Hexagonal Sc3CuSiSe7 from first principles

Sc3CuSiSe7 was derived from La3CuSiSe7 (P63) by replacing La by Sc.

VASP relaxed the cell in PBEsol, with PBE PAW potentials (Si, Sc_sv, Cu, Se), a 500 eV cutoff, Gaussian smearing of 0.02 eV, at least 30 steps in each loop of a response to a field. That geometry also served for the hybrid HSE06 (VASP) and the hybrid PBE0 (VASP). A copy was also relaxed with the machine-learned potential PET-MAD-S 1.6+D3(BJ).

Computing times, on virtual CPUs of a shared Intel Xeon server
Method | k-points | One run
PBEsol (VASP) | 2×2×3 | 3.9 min on 2 CPUs
PBE0 (VASP) | 1×1×2 | 3.6 min on 6 CPUs
HSE06 (VASP) | 1×1×2 | 4.1 min on 6 CPUs
PET-MAD-S 1.6+D3(BJ) | n/a | under 1 s on 1 CPU
One run is the wall time to compute the 24-atom cell from scratch, at fixed geometry with those k-points, plus any analysis of its bands, orbitals and charges, which differs between methods.

The PBE0 k-mesh misses a band edge, which was reached by a step of 0.38 eV along the PBEsol bands. PBE0 is a global hybrid on PBE. PBE0 typically makes a semiconductor's gap 0.5 eV too wide.

{"space_group": "P63 (No. 173)", "abc_angstrom": [9.727, 9.727, 5.951], "angles": [90, 90, 120], "sites": [["Si", "2b", 0.3333, 0.6667, 0.4023], ["Cu", "2a", 0, 0, 0.0812], ["Se", "2b", 0.6667, 0.3333, 0.2867], ["Se", "6c", 0.2716, 0.1182, 0.0508], ["Se", "6c", 0.0899, 0.5225, 0.2352], ["Sc", "6c", 0.3581, 0.1473, 0.4869]]}

Si has 4 Se at 2.29 Å.

At 0 K, PET-MAD-S 1.6+D3(BJ) finds a vibration that is very soft or unstable.

Property | Method and value
Band gap (eV) | PBEsol gives 1.17, HSE06 gives 2.16, PBE0 gives 2.94
Formation energy (eV/atom) | PBEsol gives −1.139, PET-MAD-S 1.6+D3(BJ) gives −1.310
Volume per atom (Å³) | PBEsol gives 20.32, PET-MAD-S 1.6+D3(BJ) gives 20.71
Harmonic-mean electron mass (m_e) | PBEsol gives 0.513
Harmonic-mean hole mass (m_e) | PBEsol gives 0.52

In PBEsol the gap is direct; the valence edge is mainly Se p and Cu d; the conduction edge is mainly Sc d.